Relaxed structures: PbSi3C2Ge2

A uniaxial stress strained PbSi3C2Ge2 along [001]. Positive strain is tensile. Indices refer to the conventional cell of the ordered crystal (Pm). The atoms and the rest of the lattice relaxed, so that the only stress is the imposed one.

PbSi3C2Ge2 (Pm), relaxed in PBE (GPAW):
{"group": "Pm", "cell": {"a": 6.246, "b": 3.211, "c": 14.223, "beta": 100.85}, "sites": [["C", "1a", 0.1257, 0, 0.5748], ["C", "1a", 0.5433, 0, 0.7359], ["C", "1b", 0.434, 0.5, 0.9826], ["C", "1b", 0.971, 0.5, 0.7359], ["Ge", "1a", 0.4858, 0, 0.2087], ["Ge", "1a", 0.9371, 0, 0.9497], ["Ge", "1b", 0.6101, 0.5, 0.5123], ["Ge", "1b", 0.8311, 0.5, 0.2014], ["Pb", "1a", 0.0072, 0, 0.398], ["Pb", "1b", 0.3615, 0.5, 0.8086], ["Si", "1a", 0.3187, 0, 0.0288], ["Si", "1a", 0.4264, 0, 0.606], ["Si", "1a", 0.8478, 0, 0.7748], ["Si", "1b", 0.3694, 0.5, 0.3477], ["Si", "1b", 0.7354, 0.5, 0.0291], ["Si", "1b", 0.9955, 0.5, 0.6054]]}

PbSi3C2Ge2 (Pm), -1% uniaxial strain along [001], relaxed in PBE (GPAW):
{"group": "Pm", "cell": {"a": 6.257, "b": 3.215, "c": 14.088, "beta": 100.6}, "sites": [["C", "1a", 0.128, 0, 0.5747], ["C", "1a", 0.5436, 0, 0.7361], ["C", "1b", 0.4328, 0.5, 0.9829], ["C", "1b", 0.9702, 0.5, 0.736], ["Ge", "1a", 0.4859, 0, 0.2099], ["Ge", "1a", 0.9373, 0, 0.9507], ["Ge", "1b", 0.6124, 0.5, 0.5108], ["Ge", "1b", 0.8302, 0.5, 0.2022], ["Pb", "1a", 0.0075, 0, 0.3971], ["Pb", "1b", 0.3603, 0.5, 0.8084], ["Si", "1a", 0.3181, 0, 0.0299], ["Si", "1a", 0.4279, 0, 0.6051], ["Si", "1a", 0.8474, 0, 0.7751], ["Si", "1b", 0.3676, 0.5, 0.3469], ["Si", "1b", 0.7334, 0.5, 0.0293], ["Si", "1b", 0.9974, 0.5, 0.6048]]}

PbSi3C2Ge2 (Pm), +1% uniaxial strain along [001], relaxed in PBE (GPAW):
{"group": "Pm", "cell": {"a": 6.233, "b": 3.207, "c": 14.373, "beta": 101.11}, "sites": [["C", "1a", 0.1232, 0, 0.575], ["C", "1a", 0.5428, 0, 0.7358], ["C", "1b", 0.4352, 0.5, 0.9823], ["C", "1b", 0.972, 0.5, 0.736], ["Ge", "1a", 0.4858, 0, 0.2072], ["Ge", "1a", 0.9367, 0, 0.9486], ["Ge", "1b", 0.6076, 0.5, 0.514], ["Ge", "1b", 0.8327, 0.5, 0.2005], ["Pb", "1a", 0.0067, 0, 0.399], ["Pb", "1b", 0.3627, 0.5, 0.8088], ["Si", "1a", 0.3193, 0, 0.0275], ["Si", "1a", 0.4247, 0, 0.6071], ["Si", "1a", 0.8482, 0, 0.7746], ["Si", "1b", 0.3714, 0.5, 0.3488], ["Si", "1b", 0.7376, 0.5, 0.0289], ["Si", "1b", 0.9935, 0.5, 0.606]]}

PbSi3C2Ge2 (Pm), +2% uniaxial strain along [001], relaxed in PBE (GPAW):
{"group": "Pm", "cell": {"a": 6.22, "b": 3.204, "c": 14.515, "beta": 101.4}, "sites": [["C", "1a", 0.1204, 0, 0.5753], ["C", "1a", 0.5422, 0, 0.7357], ["C", "1b", 0.4365, 0.5, 0.982], ["C", "1b", 0.9728, 0.5, 0.736], ["Ge", "1a", 0.4864, 0, 0.2055], ["Ge", "1a", 0.9366, 0, 0.9477], ["Ge", "1b", 0.6048, 0.5, 0.5156], ["Ge", "1b", 0.8347, 0.5, 0.1995], ["Pb", "1a", 0.006, 0, 0.3999], ["Pb", "1b", 0.364, 0.5, 0.809], ["Si", "1a", 0.3201, 0, 0.0262], ["Si", "1a", 0.4228, 0, 0.608], ["Si", "1a", 0.8486, 0, 0.7743], ["Si", "1b", 0.373, 0.5, 0.35], ["Si", "1b", 0.74, 0.5, 0.0286], ["Si", "1b", 0.9912, 0.5, 0.6067]]}

PbSi3C2Ge2 (Pm), +2% uniaxial strain along [001], other dimensions held, relaxed in PBE (GPAW):
{"group": "Pm", "cell": {"a": 6.25, "b": 3.21, "c": 14.515, "beta": 101.1}, "sites": [["C", "1a", 0.1227, 0, 0.5755], ["C", "1a", 0.5427, 0, 0.7356], ["C", "1b", 0.4352, 0.5, 0.9819], ["C", "1b", 0.972, 0.5, 0.7359], ["Ge", "1a", 0.4838, 0, 0.2052], ["Ge", "1a", 0.9354, 0, 0.9477], ["Ge", "1b", 0.6076, 0.5, 0.5161], ["Ge", "1b", 0.8295, 0.5, 0.1992], ["Pb", "1a", 0.0103, 0, 0.3999], ["Pb", "1b", 0.3632, 0.5, 0.8087], ["Si", "1a", 0.3183, 0, 0.0259], ["Si", "1a", 0.424, 0, 0.6081], ["Si", "1a", 0.8479, 0, 0.7742], ["Si", "1b", 0.3765, 0.5, 0.351], ["Si", "1b", 0.7375, 0.5, 0.0283], ["Si", "1b", 0.9933, 0.5, 0.6068]]}
